Monoclinic NbPt2Pd6 from first principles

The starting structure is a calculated one from the Alexandria database (agm005671903).

How was it computed?
r2SCAN: meta-GGA DFT (our DFT code), gave the structure
HSE06: hybrid DFT (our DFT code), at the r2SCAN geometry
PBEsol: plane-wave DFT (our DFT code), relaxed for itself
PET-OMAD-S: machine-learned potential, relaxed for itself

Computing times, on virtual CPUs of a shared AMD EPYC server
Method | k-points | One run
r2SCAN (our DFT code) | 8×8×5 | 77 s on 1 CPU
r2SCAN (VASP) | 8×8×5 | not given
PBEsol (our DFT code) | 8×8×5 | 62 s on 1 CPU
SCAN+rVV10 (VASP) | 8×8×5 | not given
r2SCAN+D3(BJ) (our DFT code) | 8×8×5 | 86 s on 1 CPU
HSE06 (our DFT code) | 8×8×5 | 75 s on 8 CPUs
HISS (our DFT code) | 8×8×5 | 77 s on 8 CPUs
PET-OMAD-S | n/a | under 1 s on 1 CPU
One run is the wall time to compute the 9-atom cell from scratch, at fixed geometry with those k-points, plus any analysis of its bands, orbitals and charges, which differs between methods.

HSE06 tends to make a metal's bands too wide and its moments too large, so a GGA is often nearer to measurement. The density of states is a broadened average over interpolated bands, and can be 20% or more from the value at the Fermi level itself.

Where are the atoms?
Monoclinic, C2/m (No. 12), with a = 11.758 Å, b = 3.911 Å, c = 6.242 Å, β = 108.1°
Nb 2a (0, 0, 0)
Pd 4i (0.1112, 0, 0.671), 4i (0.2216, 0, 0.331), 4i (0.6640, 0, 0.002)
Pt 4i (0.5534, 0, 0.326)

What is known of its stability?
At 0 K, PBEsol finds no imaginary vibration at the zone centre.

What does the calculation predict?
Property | Method and value
Formation energy (eV/atom) | r2SCAN gives −0.344, PBEsol gives −0.334, PET-OMAD-S gives −0.336
Volume per atom (Å³) | r2SCAN gives 15.16, PBEsol gives 14.83, PET-OMAD-S gives 14.82
Bulk modulus (GPa) | PBEsol gives 228, PET-OMAD-S gives 211
Density of states at E_F (states/eV per atom) | r2SCAN gives 0.79, HSE06 gives 0.52, PBEsol gives 0.85
Shear modulus (GPa) | PBEsol gives 85, PET-OMAD-S gives 74
Debye temperature from elasticity (K) | PBEsol gives 336, PET-OMAD-S gives 313
Highest phonon at Γ (cm⁻¹) | PBEsol gives 209, PET-OMAD-S gives 207

It has no band gap in r2SCAN, and the states at the Fermi level are mainly Pd d and Pt d. It has none in HSE06 or HISS either.